Relaxed structures: CuSnO2

A uniaxial stress strained a sheet of CuSnO2 along a shortest lattice vector. Positive strain is tensile. The atoms and the rest of the lattice relaxed, so that the only stress is the imposed one.

A sheet of CuSnO2, -1% uniaxial strain along a shortest lattice vector, relaxed in PBEsol (Quantum ESPRESSO) (doubtful):
4
Lattice="3.7433 0 0 0 3.8019 0 0 0 14.5381" pbc="T T F"
Cu 1.872 1.901 6.508
O 1.872 0 6.829
O 0 1.901 6.857
Sn 0 0 8.038

A sheet of CuSnO2, +1% uniaxial strain along a shortest lattice vector, relaxed in PBEsol (Quantum ESPRESSO) (doubtful):
4
Lattice="3.8189 0 0 0 3.7642 0 0 0 14.5381" pbc="T T F"
Cu 1.909 1.882 6.517
O 0 1.882 6.83
O 1.909 0 6.856
Sn 0 0 8.029

A sheet of CuSnO2, +2% uniaxial strain along a shortest lattice vector, relaxed in PBEsol (Quantum ESPRESSO) (doubtful):
4
Lattice="3.8567 0 0 0 3.7463 0 0 0 14.5381" pbc="T T F"
Cu 1.928 1.873 6.521
O 0 1.873 6.819
O 1.928 0 6.868
Sn 0 0 8.025

A sheet of CuSnO2, +2% uniaxial strain along a shortest lattice vector, other dimensions held, relaxed in PBEsol (Quantum ESPRESSO) (doubtful):
4
Lattice="3.8567 0 0 0 3.7811 0 0 0 14.5381" pbc="T T F"
Cu 1.928 1.891 6.529
O 0 1.891 6.826
O 1.928 0 6.861
Sn 0 0 8.017
